PbSi5C2Ge4 (Cm)

PbSi5C2Ge4 was derived from SnSi5C2Ge4 (Cm; itself made from SiGe by substitution) by replacing Sn by Pb.

Structure relaxed by r2SCAN in the program VASP. Relaxed separately: PBE (GPAW) and the machine-learned potential PET-OMat-S.

Computing times, on virtual CPUs of a shared server
Method | k-points | One run
r2SCAN (VASP) | 8×4×8 | not given
r2SCAN (GPAW) | 8×4×8 | 12 min on 8 CPUs
PBE (GPAW) | 8×4×8 | 3.3 min on 8 CPUs
rSCAN (GPAW) | 8×4×8 | 16 min on 8 CPUs
PET-OMat-S | n/a | under 1 s on 1 CPU
One run is the wall time to compute the 12-atom cell from scratch, at fixed geometry with those k-points, plus any analysis of its bands, orbitals and charges, which differs between methods.

The density of states is a broadened average over interpolated bands, and can be 20% or more from the value at the Fermi level itself. The formation energy's elemental references include diamond-cubic C.

data_PbSi5C2Ge4
_symmetry_space_group_name_H-M 'Cm'
_symmetry_Int_Tables_number 8
_cell_length_a 16.356
_cell_length_b 3.736
_cell_length_c 7.512
_cell_angle_alpha 90
_cell_angle_beta 103.42
_cell_angle_gamma 90
loop_
_atom_site_label
_atom_site_fract_x
_atom_site_fract_y
_atom_site_fract_z
C1 0.2625 0 0.8885
C2 0.5851 0 0.0564
Si1 0.0228 0 0.017
Si2 0.9878 0 0.4987
Si3 0.3243 0 0.7032
Si4 0.329 0 0.1294
Si5 0.6562 0 0.2953
Ge1 0.9165 0 0.7348
Ge2 0.9184 0 0.1907
Ge3 0.2479 0 0.3682
Ge4 0.5749 0 0.5176
Pb1 0.6745 0 0.8501

Method | Formation energy (eV/atom) | Volume per atom (Å³) | Bulk modulus (GPa) | Density of states within 0.4 eV of E_F (states/eV per atom)
r2SCAN | 0.293 | 18.60 | n/a | 0.05
PBE | 0.322 | 19.18 | n/a | 0.08
PET-OMat-S | 0.316 | 19.02 | 82 | n/a

It has no band gap in r2SCAN, and the states at the Fermi level are mainly Ge p and Si p.

At 0 K, PET-OMat-S finds no imaginary vibration in a supercell of 24 atoms. In r2SCAN it is unstable against its elements.